Relaxed structures: ScGe2

Films of ScGe2 with (001) faces were cut to different thicknesses. Each has the bulk's composition, and bare surfaces. The in-plane lattice was held at the bulk's, and all atoms relaxed.

The (001) surface of ScGe2 (Cmcm), 3.8 Å film, relaxed in r2SCAN:
6
Lattice="7.7804 0.0513 0 -0.983 3.7346 0 0 0 14.8894" pbc="T T F"
Ge 6.553 1.725 6.372
Sc 1.18 0.311 6.462
Ge 2.493 2.653 7.037
Ge 4.304 1.133 7.853
Sc 5.617 3.475 8.427
Ge 0.244 2.061 8.517

The (001) surface of ScGe2 (Cmcm), 3.8 Å film, relaxed in PBEsol:
6
Lattice="7.5687 0 0 -0.9809 3.7264 0 0 0 14.8894" pbc="T T F"
Sc 1.148 0.302 6.449
Ge 6.338 1.668 6.382
Ge 2.421 2.63 7.001
Ge 4.167 1.097 7.888
Sc 5.44 3.424 8.44
Ge 0.249 2.058 8.507

The (001) surface of ScGe2 (Cmcm), 5.7 Å film, relaxed in r2SCAN:
9
Lattice="7.7804 0.0513 0 -0.983 3.7346 0 0 0 16.7788" pbc="T T F"
Ge 6.709 1.766 6.312
Sc 1.381 0.364 6.484
Ge 3.22 2.844 6.666
Ge 3.352 0.882 8.389
Ge 0.146 2.035 8.389
Sc 5.316 3.396 8.389
Ge 3.22 2.844 10.112
Sc 1.381 0.364 10.295
Ge 6.709 1.766 10.467

The (001) surface of ScGe2 (Cmcm), 5.7 Å film, relaxed in PBEsol:
9
Lattice="7.5687 0 0 -0.9809 3.7264 0 0 0 16.7788" pbc="T T F"
Sc 1.311 0.345 6.407
Ge 6.449 1.697 6.407
Ge 2.879 2.75 6.618
Ge 3.627 0.955 8.389
Ge 0.388 2.094 8.389
Sc 5.179 3.356 8.389
Ge 2.879 2.75 10.161
Sc 1.311 0.345 10.372
Ge 6.449 1.697 10.372

The (001) surface of ScGe2 (Cmcm), 7.6 Å film, relaxed in r2SCAN:
12
Lattice="7.7804 0.0513 0 -0.983 3.7346 0 0 0 18.6682" pbc="T T F"
Sc 1.384 0.364 6.444
Ge 6.735 1.773 6.363
Ge 2.907 2.762 6.553
Ge 3.705 0.975 8.156
Sc 5.297 3.391 8.288
Ge 0.344 2.087 8.386
Ge 6.453 1.699 10.282
Sc 1.5 0.395 10.38
Ge 3.092 2.811 10.512
Ge 3.89 1.024 12.115
Sc 5.413 3.422 12.224
Ge 0.062 2.013 12.305

The (001) surface of ScGe2 (Cmcm), 7.6 Å film, relaxed in PBEsol:
12
Lattice="7.5687 0 0 -0.9809 3.7264 0 0 0 18.6682" pbc="T T F"
Sc 1.321 0.348 6.441
Ge 6.454 1.699 6.367
Ge 2.853 2.743 6.55
Ge 3.6 0.948 8.214
Sc 5.163 3.351 8.332
Ge 0.355 2.086 8.369
Sc 1.424 0.375 10.336
Ge 6.232 1.641 10.299
Ge 2.988 2.779 10.454
Ge 3.735 0.983 12.118
Sc 5.267 3.379 12.227
Ge 0.134 2.028 12.301

The (001) surface of ScGe2 (Cmcm), 9.4 Å film, relaxed in r2SCAN:
15
Lattice="7.7804 0.0513 0 -0.983 3.7346 0 0 0 20.5576" pbc="T T F"
Ge 6.791 1.788 6.313
Sc 1.443 0.38 6.509
Ge 3.106 2.814 6.625
Ge 3.595 0.946 8.307
Sc 5.307 3.393 8.287
Ge 0.218 2.054 8.417
Sc 1.462 0.385 10.279
Ge 6.331 1.667 10.279
Ge 3.112 2.816 10.279
Ge 0.218 2.054 12.14
Ge 3.595 0.946 12.25
Sc 5.307 3.393 12.27
Ge 3.106 2.814 13.932
Sc 1.443 0.38 14.048
Ge 6.791 1.788 14.245

The (001) surface of ScGe2 (Cmcm), 9.4 Å film, relaxed in PBEsol:
15
Lattice="7.5687 0 0 -0.9809 3.7264 0 0 0 20.5576" pbc="T T F"
Ge 6.509 1.713 6.347
Sc 1.376 0.362 6.486
Ge 3.019 2.787 6.622
Ge 3.485 0.917 8.329
Sc 5.163 3.351 8.323
Ge 0.28 2.066 8.4
Sc 1.393 0.367 10.279
Ge 6.151 1.619 10.279
Ge 3.027 2.789 10.279
Ge 3.485 0.917 12.228
Ge 0.28 2.066 12.158
Sc 5.163 3.351 12.234
Ge 3.019 2.787 13.936
Sc 1.376 0.362 14.072
Ge 6.509 1.713 14.211
